Computed properties of AlB5P6 (P-6m2)

AlB5P6 was derived from AlB5N6 (P-6m2; itself made from BN by substitution) by replacing N by P.

How was it computed?
Structure relaxed by PBE+D3(BJ) in the program VASP.

Computing times, on virtual CPUs of a shared server
Method | k-points | One run
PBE+D3(BJ) (VASP) | 9×9×1 | 85 s on 1 CPU
One run is the wall time to compute the 12-atom cell from scratch, at fixed geometry with those k-points, plus any analysis of its bands, orbitals and charges, which differs between methods.

A machine-learned potential finds that this structure, once disturbed, distorts and gains at least 500 meV per atom. The formation energy's elemental references include orthorhombic P. In PBE+D3(BJ), the valence edge lies off the points of symmetry and was only roughly located, which at times puts the hole mass 10% or more off.

What does the calculation predict?
Property | PBE+D3(BJ)
Band gap (eV) | 0.71
Formation energy (eV/atom) | 0.366
Volume per atom (Å³) | 17.22
Harmonic-mean electron mass (m_e) | 0.425
Harmonic-mean hole mass (m_e) | 0.40

In PBE+D3(BJ) the gap is nearly direct; the valence edge is mainly P p; the conduction edge is mainly B p.

What is known of its stability?
In PBE+D3(BJ) it is unstable against its elements.

Where are the atoms?
The crystal is hexagonal (P-6m2). Its primitive cell in POSCAR format:
AlB5P6
1.0
3.3581 0 0
-1.679 2.9082 0
0 0 21.1651
B P Al
5 6 1
Direct
0.3333 0.6667 0.1681
0 0 0.3337
0.3333 0.6667 0.5
0 0 0.6663
0.3333 0.6667 0.8319
0.3333 0.6667 0
0.6667 0.3333 0.1684
0.3333 0.6667 0.3337
0.6667 0.3333 0.5
0.3333 0.6667 0.6663
0.6667 0.3333 0.8316
0 0 0

Al has 3 P at 1.94 Å; B has 3 P at 1.94 Å.